Tetragonal Zr2AuAl2 from first principles

The starting structure is a calculated one from the Open Quantum Materials Database.

The geometry is from r2SCAN (our DFT code, 500 eV cutoff) under symmetry constraints. Values from PBEsol (our DFT code) follow a separate relaxation.

Computing times, on virtual CPUs of a shared AMD EPYC server
Method | k-points | One run
r2SCAN (our DFT code) | 5×5×8 | 31 s on 1 CPU
PBEsol (our DFT code) | 5×5×8 | 21 s on 1 CPU
r2SCAN+rVV10 (VASP) | 5×5×8 | not given
HSE06 (our DFT code) | 5×5×8 | 48 s on 6 CPUs
HISS (our DFT code) | 5×5×8 | 44 s on 6 CPUs
One run is the wall time to compute the 10-atom cell from scratch, at fixed geometry with those k-points, plus any analysis of its bands, orbitals and charges, which differs between methods.

The resistivity is only the part that phonons cause in a perfect, ordered crystal, by the Boltzmann equation with harmonic phonons and no thermal expansion. In tests, half of 74 compounds measured 1.1 to 2 times r2SCAN's value, or 1.2 to 2.1 times PBEsol's, in part from their defects. A quarter measured more, carbides often several times as much, and a few about a third less than was computed. Spin-orbit coupling is left out, and can matter with Au: in tests with Ta, W, Re, Ir and Pt, leaving it out put the resistivity 4 to 36% low. The mean over directions is the inverse of the mean conductivity, and is near a polycrystal's value.

The crystal is tetragonal (P4/mbm). Its primitive cell in fractional coordinates:
a, b, c = 6.592, 6.592, 4.323 Å; α, β, γ = 90°, 90°, 90°
Al 0.3624 0.8624 0.5
Al 0.6376 0.1376 0.5
Al 0.1376 0.3624 0.5
Al 0.8624 0.6376 0.5
Zr 0.1637 0.6637 0
Zr 0.8363 0.3363 0
Zr 0.3363 0.1637 0
Zr 0.6637 0.8363 0
Au 0 0 0.5
Au 0.5 0.5 0.5

Method | Formation energy (eV/atom) | Volume per atom (Å³) | Resistivity from phonons at 300 K (mean over directions), in μΩ cm | Bulk modulus (GPa)
r2SCAN | −0.646 | 18.79 | 55.2 | n/a
PBEsol | −0.605 | 18.43 | 58.7 | 127

It has no band gap in r2SCAN, and the states at the Fermi level are mainly Zr d. It has none in HSE06 or HISS either. The force field EAM disagrees on the volume per atom, giving 20.29 Å³.

At 0 K, r2SCAN finds no imaginary vibration in a supercell of 120 atoms.